Relaxed structures: CoCu4

In CoCu4, every Cu atom was replaced by Fe, Ag or Au. Each began in the structure of CoCu4, and the atoms and the lattice relaxed within its symmetry.

CoAg4 (P-1), spin-polarized, relaxed in PBEsol:
{"group": "P-1", "cell": {"a": 3.938, "b": 4.853, "c": 4.855, "alpha": 80.47, "beta": 66.09, "gamma": 66.09}, "sites": [["Ag", "2i", 0.2041, 0.193, 0.398], ["Ag", "2i", 0.3978, 0.3979, 0.8069], ["Co", "1a", 0, 0, 0]]}

CoFe4 (P-1), held on the lattice of CoCu4, spin-polarized, relaxed in PBEsol (doubtful):
{"group": "P-1", "cell": {"a": 3.561, "b": 4.333, "c": 4.339, "alpha": 80.23, "beta": 65.82, "gamma": 65.86}, "sites": [["Co", "1a", 0, 0, 0], ["Fe", "2i", 0.2002, 0.195, 0.4049], ["Fe", "2i", 0.3953, 0.4047, 0.805]]}
